Relaxed structures: Hf2ZrTiO8

In Hf2ZrTiO8, one Zr atom in 4 was replaced by Y, La or Ta. All runs used one cell of 48 atoms, in which the atoms and the lattice relaxed.

La substituting for Zr in Hf2ZrTiO8 (P-42m), 1 in 4, spin-polarized, relaxed in PBEsol:
{"group": "I-42m", "cell": {"a": 10.122, "c": 10.281}, "sites": [["Hf", "16j", 0.0016, 0.2506, 0.2435], ["La", "2b", 0, 0, 0.5], ["O", "8i", 0.0998, 0.0998, 0.848], ["O", "8i", 0.125, 0.125, 0.3457], ["O", "8i", 0.143, 0.143, 0.0966], ["O", "8i", 0.1487, 0.1487, 0.6152], ["O", "16j", 0.0996, 0.3934, 0.6537], ["O", "16j", 0.1304, 0.3519, 0.905], ["Ti", "8i", 0.2477, 0.2477, 0.4986], ["Zr", "2a", 0, 0, 0], ["Zr", "4c", 0, 0.5, 0]]}

Ta substituting for Zr in Hf2ZrTiO8 (P-42m), 1 in 4, spin-polarized, relaxed in PBEsol:
{"group": "I-42m", "cell": {"a": 10.078, "c": 10.022}, "sites": [["Hf", "16j", 0.0019, 0.25, 0.7476], ["O", "8i", 0.0969, 0.0969, 0.354], ["O", "8i", 0.1071, 0.1071, 0.8568], ["O", "8i", 0.1423, 0.1423, 0.1122], ["O", "8i", 0.1437, 0.1437, 0.6031], ["O", "16j", 0.1026, 0.3935, 0.1444], ["O", "16j", 0.1417, 0.3518, 0.39], ["Ta", "2b", 0, 0, 0.5], ["Ti", "8i", 0.2465, 0.2465, 0.0007], ["Zr", "2a", 0, 0, 0], ["Zr", "4c", 0, 0.5, 0]]}
